Relaxed structures: LaAgOSe

Films of LaAgOSe with (100) faces were cut to different thicknesses. Each has the bulk's composition, and bare surfaces. Indices refer to the conventional cell of the ordered crystal (P4/nmm). The in-plane lattice was held at the bulk's, and all atoms relaxed.

LaAgOSe (P4/nmm), relaxed in vdW-DF2 (VASP):
{"group": "P4/nmm", "origin": 2, "cell": {"a": 4.239, "c": 9.894}, "sites": [["Ag", "2a", 0.25, 0.75, 0], ["La", "2c", 0.25, 0.25, 0.3763], ["O", "2b", 0.25, 0.75, 0.5], ["Se", "2c", 0.25, 0.25, 0.7977]]}

LaAgOSe (P4/nmm), relaxed in r2SCAN+D4 (our DFT code):
{"group": "P4/nmm", "origin": 2, "cell": {"a": 4.116, "c": 9.352}, "sites": [["Ag", "2a", 0.25, 0.75, 0], ["La", "2c", 0.25, 0.25, 0.3709], ["O", "2b", 0.25, 0.75, 0.5], ["Se", "2c", 0.25, 0.25, 0.8031]]}

The (100) surface of LaAgOSe (P4/nmm), 4.1 Å film, relaxed in HSE06 (our DFT code):
8
Lattice="4.1315 0 0 0 9.4048 0 0 0 15.0457" pbc="T T F"
Se 1.033 7.938 6.095
Ag 3.099 0.092 6.573
O 3.099 4.13 6.718
La 1.033 3.258 7.402
La 3.099 6.147 7.644
O 1.033 5.275 8.328
Ag 1.033 9.313 8.473
Se 3.099 1.467 8.951

The (100) surface of LaAgOSe (P4/nmm), 4.1 Å film, relaxed in PBEsol (our DFT code):
8
Lattice="4.0915 0 0 0 9.1538 0 0 0 15.0457" pbc="T T F"
Se 1.023 7.748 6.036
Ag 3.069 0.084 6.621
O 3.069 4.013 6.716
La 1.023 3.13 7.369
La 3.069 6.024 7.676
O 1.023 5.141 8.33
Ag 1.023 9.07 8.425
Se 3.069 1.405 9.01

The (100) surface of LaAgOSe (P4/nmm), 4.1 Å film, relaxed in r2SCAN (our DFT code):
8
Lattice="4.1289 0 0 0 9.4188 0 0 0 15.0457" pbc="T T F"
Se 1.032 7.942 6.072
Ag 3.097 0.072 6.61
O 3.097 4.143 6.71
La 1.032 3.253 7.381
La 3.097 6.165 7.664
O 1.032 5.276 8.336
Ag 1.032 9.347 8.436
Se 3.097 1.477 8.974

The (100) surface of LaAgOSe (P4/nmm), 4.1 Å film, relaxed in vdW-DF2 (VASP):
8
Lattice="4.239 0 0 0 9.8924 0 0 0 15.0457" pbc="T T F"
Se 1.06 8.266 6.099
Ag 3.179 0.098 6.534
O 3.179 4.371 6.682
La 1.06 3.463 7.359
La 3.179 6.43 7.686
O 1.06 5.521 8.363
Ag 1.06 9.795 8.512
Se 3.179 1.626 8.946

The (100) surface of LaAgOSe (P4/nmm), 4.1 Å film, relaxed in r2SCAN+D4 (our DFT code):
8
Lattice="4.1168 0 0 0 9.3523 0 0 0 15.0457" pbc="T T F"
Se 1.029 7.897 6.054
Ag 3.088 0.094 6.606
O 3.088 4.108 6.708
La 1.029 3.22 7.382
La 3.088 6.132 7.664
O 1.029 5.244 8.338
Ag 1.029 9.258 8.44
Se 3.088 1.455 8.991

The (100) surface of LaAgOSe (P4/nmm), 6.1 Å film, relaxed in HSE06 (our DFT code):
12
Lattice="4.1315 0 0 0 9.4048 0 0 0 17.0914" pbc="T T F"
Se 1.033 7.601 6.381
O 3.099 4.573 6.573
Ag 3.099 9.141 6.642
La 1.033 3.695 6.652
Se 3.099 1.885 8.546
O 1.033 4.862 8.546
La 3.099 6.125 8.546
Ag 1.033 9.26 8.546
La 1.033 3.695 10.44
Ag 3.099 9.141 10.449
O 3.099 4.573 10.518
Se 1.033 7.601 10.711

The (100) surface of LaAgOSe (P4/nmm), 6.1 Å film, relaxed in PBEsol (our DFT code):
12
Lattice="4.0915 0 0 0 9.1538 0 0 0 17.0914" pbc="T T F"
Se 1.023 7.436 6.331
O 3.069 4.45 6.586
La 1.023 3.539 6.66
Ag 3.069 8.953 6.723
Se 3.069 1.854 8.546
O 1.023 4.73 8.546
La 3.069 5.975 8.546
Ag 1.023 8.91 8.546
La 1.023 3.539 10.431
Ag 3.069 8.953 10.368
O 3.069 4.45 10.506
Se 1.023 7.436 10.76

The (100) surface of LaAgOSe (P4/nmm), 6.1 Å film, relaxed in r2SCAN (our DFT code):
12
Lattice="4.1289 0 0 0 9.4188 0 0 0 17.0914" pbc="T T F"
Se 1.032 7.611 6.371
La 1.032 3.689 6.639
O 3.097 4.583 6.565
Ag 3.097 9.155 6.708
Se 3.097 1.906 8.546
O 1.032 4.862 8.546
La 3.097 6.138 8.546
Ag 1.032 9.275 8.546
Ag 3.097 9.155 10.383
La 1.032 3.689 10.452
O 3.097 4.583 10.527
Se 1.032 7.611 10.72

The (100) surface of LaAgOSe (P4/nmm), 6.1 Å film, relaxed in vdW-DF2 (VASP):
12
Lattice="4.239 0 0 0 9.8924 0 0 0 17.0914" pbc="T T F"
Se 1.06 7.928 6.319
O 3.179 4.827 6.516
La 1.06 3.928 6.603
Ag 3.179 9.561 6.564
Se 3.179 2.059 8.546
O 1.06 5.142 8.546
La 3.179 6.432 8.546
Ag 1.06 9.77 8.546
La 1.06 3.928 10.488
Ag 3.179 9.561 10.528
O 3.179 4.827 10.575
Se 1.06 7.928 10.772

The (100) surface of LaAgOSe (P4/nmm), 6.1 Å film, relaxed in r2SCAN+D4 (our DFT code):
12
Lattice="4.1168 0 0 0 9.3523 0 0 0 17.0914" pbc="T T F"
Se 1.029 7.558 6.363
La 1.029 3.652 6.637
O 3.088 4.55 6.562
Ag 3.088 9.111 6.702
Se 3.088 1.893 8.546
O 1.029 4.824 8.546
La 3.088 6.097 8.546
Ag 1.029 9.191 8.546
Ag 3.088 9.111 10.389
La 1.029 3.652 10.454
O 3.088 4.55 10.53
Se 1.029 7.558 10.728

The (100) surface of LaAgOSe (P4/nmm), 8.2 Å film, relaxed in HSE06 (our DFT code):
16
Lattice="4.1315 0 0 0 9.4048 0 0 0 19.1371" pbc="T T F"
Se 1.033 7.453 6.442
O 3.099 4.438 6.577
Ag 3.099 9.014 6.625
La 1.033 3.499 6.712
Se 3.099 1.734 8.334
La 3.099 5.913 8.408
O 1.033 4.683 8.577
Ag 1.033 9.154 8.574
Ag 3.099 0.251 10.564
O 3.099 4.722 10.56
La 1.033 3.492 10.729
Se 1.033 7.671 10.803
La 3.099 5.906 12.425
Ag 1.033 0.39 12.512
O 1.033 4.967 12.56
Se 3.099 1.952 12.695

The (100) surface of LaAgOSe (P4/nmm), 8.2 Å film, relaxed in PBEsol (our DFT code):
16
Lattice="4.0915 0 0 0 9.1538 0 0 0 19.1371" pbc="T T F"
Se 1.023 7.322 6.429
O 3.069 4.369 6.579
La 1.023 3.422 6.701
Ag 3.069 8.836 6.753
Se 3.069 1.77 8.394
La 3.069 5.816 8.45
O 1.023 4.584 8.579
Ag 1.023 8.925 8.619
Ag 3.069 0.229 10.518
O 3.069 4.57 10.558
La 1.023 3.338 10.687
Se 1.023 7.384 10.743
Ag 1.023 0.318 12.384
La 3.069 5.732 12.436
O 1.023 4.785 12.558
Se 3.069 1.832 12.708

The (100) surface of LaAgOSe (P4/nmm), 8.2 Å film, relaxed in r2SCAN (our DFT code):
16
Lattice="4.1289 0 0 0 9.4188 0 0 0 19.1371" pbc="T T F"
Se 1.032 7.494 6.441
O 3.097 4.481 6.561
La 1.032 3.533 6.684
Ag 3.097 9.052 6.727
Se 3.097 1.789 8.35
La 3.097 5.948 8.426
O 1.032 4.703 8.571
Ag 1.032 9.173 8.61
Ag 3.097 0.246 10.527
O 3.097 4.716 10.566
La 1.032 3.471 10.711
Se 1.032 7.629 10.787
Ag 1.032 0.367 12.41
La 3.097 5.886 12.453
O 1.032 4.938 12.576
Se 3.097 1.925 12.696

The (100) surface of LaAgOSe (P4/nmm), 8.2 Å film, relaxed in vdW-DF2 (VASP):
16
Lattice="4.239 0 0 0 9.8924 0 0 0 19.1371" pbc="T T F"
Se 1.06 7.787 6.358
O 3.179 4.696 6.486
La 1.06 3.728 6.611
Ag 3.179 9.495 6.586
Se 3.179 1.88 8.178
La 3.179 6.185 8.382
O 1.06 4.935 8.553
Ag 1.06 9.381 8.63
Ag 3.179 0.511 10.507
O 3.179 4.957 10.585
La 1.06 3.707 10.755
Se 1.06 8.012 10.959
La 3.179 6.164 12.526
Ag 1.06 0.397 12.551
O 1.06 5.197 12.651
Se 3.179 2.105 12.779

The (100) surface of LaAgOSe (P4/nmm), 8.2 Å film, relaxed in r2SCAN+D4 (our DFT code):
16
Lattice="4.1168 0 0 0 9.3523 0 0 0 19.1371" pbc="T T F"
Se 1.029 7.452 6.438
O 3.088 4.457 6.557
La 1.029 3.511 6.679
Ag 3.088 9.011 6.727
Se 3.088 1.793 8.373
La 3.088 5.917 8.434
O 1.029 4.674 8.571
Ag 1.029 9.127 8.609
Ag 3.088 0.225 10.528
O 3.088 4.679 10.567
La 1.029 3.435 10.703
Se 1.029 7.559 10.764
Ag 1.029 0.341 12.41
La 3.088 5.842 12.458
O 1.029 4.895 12.58
Se 3.088 1.9 12.699

The (100) surface of LaAgOSe (P4/nmm), 10.2 Å film, relaxed in HSE06 (our DFT code):
20
Lattice="4.1315 0 0 0 9.4048 0 0 0 21.1828" pbc="T T F"
Se 1.033 7.566 6.399
O 3.099 4.531 6.565
Ag 3.099 9.097 6.603
La 1.033 3.62 6.677
Se 3.099 1.852 8.441
O 1.033 4.793 8.547
La 3.099 6.036 8.46
Ag 1.033 9.336 8.515
Ag 3.099 0.102 10.591
La 1.033 3.619 10.591
O 3.099 4.784 10.591
Se 1.033 7.602 10.591
O 1.033 4.793 12.636
Se 3.099 1.852 12.741
La 3.099 6.036 12.723
Ag 1.033 9.336 12.668
La 1.033 3.62 14.506
O 3.099 4.531 14.618
Ag 3.099 9.097 14.58
Se 1.033 7.566 14.784

The (100) surface of LaAgOSe (P4/nmm), 10.2 Å film, relaxed in PBEsol (our DFT code):
20
Lattice="4.0915 0 0 0 9.1538 0 0 0 21.1828" pbc="T T F"
Se 1.023 7.424 6.404
O 3.069 4.39 6.564
La 1.023 3.454 6.687
Ag 3.069 8.912 6.76
Se 3.069 1.837 8.511
O 1.023 4.655 8.541
La 3.069 5.891 8.458
Ag 1.023 9.082 8.606
Ag 3.069 0.069 10.591
La 1.023 3.483 10.591
O 3.069 4.663 10.591
Se 1.023 7.336 10.591
O 1.023 4.655 12.642
Ag 1.023 9.082 12.577
Se 3.069 1.837 12.672
La 3.069 5.891 12.725
Ag 3.069 8.912 14.423
La 1.023 3.454 14.496
O 3.069 4.39 14.618
Se 1.023 7.424 14.778

The (100) surface of LaAgOSe (P4/nmm), 10.2 Å film, relaxed in r2SCAN (our DFT code):
20
Lattice="4.1289 0 0 0 9.4188 0 0 0 21.1828" pbc="T T F"
Se 1.032 7.599 6.404
O 3.097 4.53 6.538
La 1.032 3.604 6.653
Ag 3.097 9.126 6.719
La 3.097 6.045 8.446
Se 3.097 1.878 8.464
O 1.032 4.79 8.53
Ag 1.032 9.359 8.575
Ag 3.097 0.09 10.591
La 1.032 3.614 10.591
O 3.097 4.792 10.591
Se 1.032 7.575 10.591
Ag 1.032 9.359 12.608
Se 3.097 1.878 12.719
O 1.032 4.79 12.653
La 3.097 6.045 12.737
La 1.032 3.604 14.53
Ag 3.097 9.126 14.463
O 3.097 4.53 14.644
Se 1.032 7.599 14.779

The (100) surface of LaAgOSe (P4/nmm), 10.2 Å film, relaxed in vdW-DF2 (VASP):
20
Lattice="4.239 0 0 0 9.8924 0 0 0 21.1828" pbc="T T F"
Se 1.06 7.891 6.274
O 3.179 4.774 6.458
Ag 3.179 9.51 6.47
La 1.06 3.841 6.58
Se 3.179 2.022 8.39
La 3.179 6.326 8.414
Ag 1.06 9.82 8.441
O 1.06 5.057 8.499
Ag 3.179 0.148 10.591
La 1.06 3.84 10.591
O 3.179 5.041 10.591
Se 1.06 7.948 10.591
O 1.06 5.057 12.683
Ag 1.06 9.82 12.742
Se 3.179 2.022 12.793
La 3.179 6.326 12.769
La 1.06 3.841 14.603
O 3.179 4.774 14.725
Ag 3.179 9.51 14.713
Se 1.06 7.891 14.909

The (100) surface of LaAgOSe (P4/nmm), 10.2 Å film, relaxed in r2SCAN+D4 (our DFT code):
20
Lattice="4.1168 0 0 0 9.3523 0 0 0 21.1828" pbc="T T F"
Se 1.029 7.555 6.406
O 3.088 4.494 6.533
La 1.029 3.565 6.652
Ag 3.088 9.086 6.729
La 3.088 6.003 8.446
Se 3.088 1.871 8.482
O 1.029 4.752 8.528
Ag 1.029 9.291 8.589
Ag 3.088 0.078 10.591
La 1.029 3.58 10.591
O 3.088 4.759 10.591
Se 1.029 7.506 10.591
Ag 1.029 9.291 12.594
Se 3.088 1.871 12.701
O 1.029 4.752 12.655
La 3.088 6.003 12.736
La 1.029 3.565 14.531
Ag 3.088 9.086 14.454
O 3.088 4.494 14.649
Se 1.029 7.555 14.776
